Relaxed structures: Ba2BO3Br

In Ba2BO3Br, one B atom in 6 was replaced by Al, Ga or Ge. All runs used one cell of 42 atoms, in which the atoms and the lattice relaxed.

Ba2BO3Br (P-3m1), relaxed in r2SCAN (VASP):
{"group": "P-3m1", "cell": {"a": 5.529, "c": 11.062}, "sites": [["B", "2c", 0, 0, 0.1325], ["Ba", "2d", "1/3", "2/3", 0.0731], ["Ba", "2d", "1/3", "2/3", 0.7013], ["Br", "2d", "1/3", "2/3", 0.3875], ["O", "6i", 0.1451, 0.2902, 0.8679]]}

Ba2BO3Br (P-3m1), relaxed in PBEsol (Quantum ESPRESSO):
{"group": "P-3m1", "cell": {"a": 5.498, "c": 10.932}, "sites": [["B", "2c", 0, 0, 0.1325], ["Ba", "2d", "1/3", "2/3", 0.0732], ["Ba", "2d", "1/3", "2/3", 0.6994], ["Br", "2d", "1/3", "2/3", 0.3873], ["O", "6i", 0.1461, 0.2921, 0.8677]]}

Al substituting for B in Ba2BO3Br (P-3m1), 1 in 6, relaxed in r2SCAN (VASP):
{"group": "P31m", "cell": {"a": 9.709, "c": 10.991}, "sites": [["Al", "1a", 0, 0, 0.8772], ["B", "1a", 0, 0, 0.1337], ["B", "2b", "1/3", "2/3", 0.1329], ["B", "2b", "1/3", "2/3", 0.8667], ["Ba", "3c", 0, 0.3349, 0.0727], ["Ba", "3c", 0, 0.3438, 0.6995], ["Ba", "3c", 0, 0.6596, 0.9269], ["Ba", "3c", 0, 0.6668, 0.2971], ["Br", "3c", 0, 0.3348, 0.3852], ["Br", "3c", 0, 0.6766, 0.6131], ["O", "3c", 0, 0.1736, 0.8725], ["O", "3c", 0, 0.8568, 0.1305], ["O", "6d", 0.1877, 0.5267, 0.867], ["O", "6d", 0.1903, 0.6675, 0.1326]]}

Al substituting for B in Ba2BO3Br (P-3m1), 1 in 6, relaxed in PBEsol (Quantum ESPRESSO):
{"group": "P31m", "cell": {"a": 9.657, "c": 10.867}, "sites": [["Al", "1a", 0, 0, 0.8817], ["B", "1a", 0, 0, 0.1335], ["B", "2b", "1/3", "2/3", 0.1329], ["B", "2b", "1/3", "2/3", 0.8665], ["Ba", "3c", 0, 0.3357, 0.073], ["Ba", "3c", 0, 0.3434, 0.6975], ["Ba", "3c", 0, 0.6599, 0.9263], ["Ba", "3c", 0, 0.6668, 0.2987], ["Br", "3c", 0, 0.3345, 0.385], ["Br", "3c", 0, 0.6761, 0.6129], ["O", "3c", 0, 0.1753, 0.873], ["O", "3c", 0, 0.8559, 0.13], ["O", "6d", 0.1868, 0.5256, 0.8667], ["O", "6d", 0.1895, 0.6677, 0.1328]]}

Ga substituting for B in Ba2BO3Br (P-3m1), 1 in 6, relaxed in r2SCAN (VASP):
{"group": "P31m", "cell": {"a": 9.726, "c": 10.996}, "sites": [["B", "1a", 0, 0, 0.1328], ["B", "2b", "1/3", "2/3", 0.1334], ["B", "2b", "1/3", "2/3", 0.8668], ["Ba", "3c", 0, 0.3364, 0.0735], ["Ba", "3c", 0, 0.3481, 0.6984], ["Ba", "3c", 0, 0.6606, 0.9273], ["Ba", "3c", 0, 0.6681, 0.2968], ["Br", "3c", 0, 0.3364, 0.3852], ["Br", "3c", 0, 0.6805, 0.6135], ["Ga", "1a", 0, 0, 0.8741], ["O", "3c", 0, 0.1814, 0.8723], ["O", "3c", 0, 0.8569, 0.1302], ["O", "6d", 0.1867, 0.5284, 0.867], ["O", "6d", 0.1908, 0.6681, 0.1331]]}

Ga substituting for B in Ba2BO3Br (P-3m1), 1 in 6, relaxed in PBEsol (Quantum ESPRESSO):
{"group": "P31m", "cell": {"a": 9.671, "c": 10.871}, "sites": [["B", "1a", 0, 0, 0.1327], ["B", "2b", "1/3", "2/3", 0.1335], ["B", "2b", "1/3", "2/3", 0.8669], ["Ba", "3c", 0, 0.3367, 0.074], ["Ba", "3c", 0, 0.3484, 0.6963], ["Ba", "3c", 0, 0.6611, 0.9271], ["Ba", "3c", 0, 0.6681, 0.2986], ["Br", "3c", 0, 0.3362, 0.385], ["Br", "3c", 0, 0.6805, 0.6135], ["Ga", "1a", 0, 0, 0.8747], ["O", "3c", 0, 0.1823, 0.8719], ["O", "3c", 0, 0.8559, 0.1303], ["O", "6d", 0.1858, 0.5273, 0.8669], ["O", "6d", 0.1898, 0.6682, 0.1334]]}

Ge substituting for B in Ba2BO3Br (P-3m1), 1 in 6, spin-polarized, relaxed in r2SCAN (VASP):
{"group": "P31m", "cell": {"a": 9.701, "c": 11.063}, "sites": [["B", "1a", 0, 0, 0.1347], ["B", "2b", "1/3", "2/3", 0.1305], ["B", "2b", "1/3", "2/3", 0.8643], ["Ba", "3c", 0, 0.3332, 0.075], ["Ba", "3c", 0, 0.3413, 0.696], ["Ba", "3c", 0, 0.6544, 0.9245], ["Ba", "3c", 0, 0.665, 0.2977], ["Br", "3c", 0, 0.334, 0.3851], ["Br", "3c", 0, 0.6726, 0.612], ["Ge", "1a", 0, 0, 0.9134], ["O", "3c", 0, 0.1738, 0.867], ["O", "3c", 0, 0.8552, 0.1402], ["O", "6d", 0.1881, 0.5256, 0.8647], ["O", "6d", 0.1893, 0.6658, 0.1302]]}

Ge substituting for B in Ba2BO3Br (P-3m1), 1 in 6, spin-polarized, relaxed in PBEsol (Quantum ESPRESSO):
{"group": "P31m", "cell": {"a": 9.648, "c": 10.934}, "sites": [["B", "1a", 0, 0, 0.1334], ["B", "2b", "1/3", "2/3", 0.1306], ["B", "2b", "1/3", "2/3", 0.8643], ["Ba", "3c", 0, 0.3337, 0.0751], ["Ba", "3c", 0, 0.3417, 0.6942], ["Ba", "3c", 0, 0.6552, 0.9245], ["Ba", "3c", 0, 0.6647, 0.2995], ["Br", "3c", 0, 0.3334, 0.3848], ["Br", "3c", 0, 0.6727, 0.6122], ["Ge", "1a", 0, 0, 0.915], ["O", "3c", 0, 0.175, 0.8672], ["O", "3c", 0, 0.8541, 0.1397], ["O", "6d", 0.1872, 0.5246, 0.8646], ["O", "6d", 0.1884, 0.666, 0.1305]]}
